Y2Si3 (Fdd2)

This crystal was built from Sc2Si3 (Fdd2) by replacing Sc by Y.

How was it computed?
r2SCAN: meta-GGA DFT (our DFT code), gave the structure
PBEsol: plane-wave DFT (our DFT code), relaxed for itself

Computing times, on virtual CPUs of a shared AMD EPYC server
Method | k-points | One run
r2SCAN (our DFT code) | 7×7×7 | 88 s on 1 CPU
PBEsol (our DFT code) | 7×7×7 | 62 s on 1 CPU
TM (VASP) | 7×7×7 | not given
rSCAN (VASP) | 7×7×7 | not given
HSE06 (our DFT code) | 7×7×7 | 68 s on 8 CPUs
One run is the wall time to compute the 10-atom cell from scratch, at fixed geometry with those k-points, plus any analysis of its bands, orbitals and charges, which differs between methods.

The resistivity is only the part that phonons cause in a perfect, ordered crystal, by the Boltzmann equation with harmonic phonons and no thermal expansion. In tests, half of 74 compounds measured 1.1 to 2 times r2SCAN's value, or 1.2 to 2.1 times PBEsol's, in part from their defects. A quarter measured more, carbides often several times as much, and a few about a third less than was computed. The mean over directions is the inverse of the mean conductivity, and is near a polycrystal's value.

What does the calculation predict?
Property | Method and value
Formation energy (eV/atom) | r2SCAN gives −0.648, PBEsol gives −0.725
Volume per atom (Å³) | r2SCAN gives 19.41, PBEsol gives 18.85
Resistivity from phonons at 300 K (mean over directions), in μΩ cm | r2SCAN gives 55.1, PBEsol gives 47.8
Bulk modulus (GPa) | PBEsol gives 98

It has no band gap in r2SCAN, and the states at the Fermi level are mainly Y d and Si p. It has none in HSE06 either.

What is known of its stability?
At 0 K, r2SCAN finds no imaginary vibration in a supercell of 80 atoms.

Where are the atoms?
The crystal is orthorhombic (Fdd2). Its primitive cell in fractional coordinates:
a, b, c = 7.803, 5.518, 8.695 Å; α, β, γ = 61.92°, 38.6°, 79.48°
Si 0.8255 0.8255 0.1745
Si 0.0755 0.0755 0.4245
Si 0.3059 0.7041 0.4495
Si 0.7041 0.3059 0.5404
Si 0.7096 0.8005 0.5459
Si 0.8005 0.7096 0.9441
Y 0.727 0.2814 0.8737
Y 0.2814 0.727 0.118
Y 0.132 0.3763 0.9686
Y 0.3763 0.132 0.523